Relaxed structures: Na2Te

Biaxial strain was applied to Na2Te in the (001) plane. Positive strain is tensile. The atoms and the rest of the lattice relaxed, so that the only stress is the imposed one.

Na2Te (Fm-3m), relaxed in WC (SIESTA):
{"group": "Fm-3m", "cell": {"a": 7.276}, "sites": [["Na", "8c", 0.25, 0.25, 0.25], ["Te", "4a", 0, 0, 0]]}

Na2Te (Fm-3m), -0.8% biaxial strain in the (001) plane, relaxed in PBEsol (VASP):
{"group": "I4/mmm", "cell": {"a": 5.077, "c": 7.283}, "sites": [["Na", "4d", 0, 0.5, 0.25], ["Te", "2a", 0, 0, 0]]}

Na2Te (Fm-3m), -0.8% biaxial strain in the (001) plane, relaxed in PBE (Quantum ESPRESSO):
{"group": "I4/mmm", "cell": {"a": 5.149, "c": 7.384}, "sites": [["Na", "4d", 0, 0.5, 0.25], ["Te", "2a", 0, 0, 0]]}

Na2Te (Fm-3m), -0.8% biaxial strain in the (001) plane, relaxed in WC (SIESTA):
{"group": "I4/mmm", "cell": {"a": 5.104, "c": 7.323}, "sites": [["Na", "4d", 0, 0.5, 0.25], ["Te", "2a", 0, 0, 0]]}

Na2Te (Fm-3m), -1.6% biaxial strain in the (001) plane, relaxed in PBEsol (VASP):
{"group": "I4/mmm", "cell": {"a": 5.036, "c": 7.329}, "sites": [["Na", "4d", 0, 0.5, 0.25], ["Te", "2a", 0, 0, 0]]}

Na2Te (Fm-3m), -1.6% biaxial strain in the (001) plane, relaxed in PBE (Quantum ESPRESSO):
{"group": "I4/mmm", "cell": {"a": 5.107, "c": 7.429}, "sites": [["Na", "4d", 0, 0.5, 0.25], ["Te", "2a", 0, 0, 0]]}

Na2Te (Fm-3m), -1.6% biaxial strain in the (001) plane, relaxed in WC (SIESTA):
{"group": "I4/mmm", "cell": {"a": 5.063, "c": 7.372}, "sites": [["Na", "4d", 0, 0.5, 0.25], ["Te", "2a", 0, 0, 0]]}

Na2Te (Fm-3m), -2.4% biaxial strain in the (001) plane, relaxed in PBEsol (VASP):
{"group": "I4/mmm", "cell": {"a": 4.995, "c": 7.376}, "sites": [["Na", "4d", 0, 0.5, 0.25], ["Te", "2a", 0, 0, 0]]}

Na2Te (Fm-3m), -2.4% biaxial strain in the (001) plane, relaxed in PBE (Quantum ESPRESSO):
{"group": "I4/mmm", "cell": {"a": 5.066, "c": 7.475}, "sites": [["Na", "4d", 0, 0.5, 0.25], ["Te", "2a", 0, 0, 0]]}

Na2Te (Fm-3m), -2.4% biaxial strain in the (001) plane, relaxed in WC (SIESTA):
{"group": "I4/mmm", "cell": {"a": 5.021, "c": 7.42}, "sites": [["Na", "4d", 0, 0.5, 0.25], ["Te", "2a", 0, 0, 0]]}

Na2Te (Fm-3m), -2.4% biaxial strain in the (001) plane, other dimensions held, relaxed in PBEsol (VASP):
{"group": "I4/mmm", "cell": {"a": 4.995, "c": 7.237}, "sites": [["Na", "4d", 0, 0.5, 0.25], ["Te", "2a", 0, 0, 0]]}

Na2Te (Fm-3m), -2.4% biaxial strain in the (001) plane, other dimensions held, relaxed in PBE (Quantum ESPRESSO):
{"group": "I4/mmm", "cell": {"a": 5.066, "c": 7.34}, "sites": [["Na", "4d", 0, 0.5, 0.25], ["Te", "2a", 0, 0, 0]]}

Na2Te (Fm-3m), -2.4% biaxial strain in the (001) plane, other dimensions held, relaxed in WC (SIESTA):
{"group": "I4/mmm", "cell": {"a": 5.021, "c": 7.276}, "sites": [["Na", "4d", 0, 0.5, 0.25], ["Te", "2a", 0, 0, 0]]}
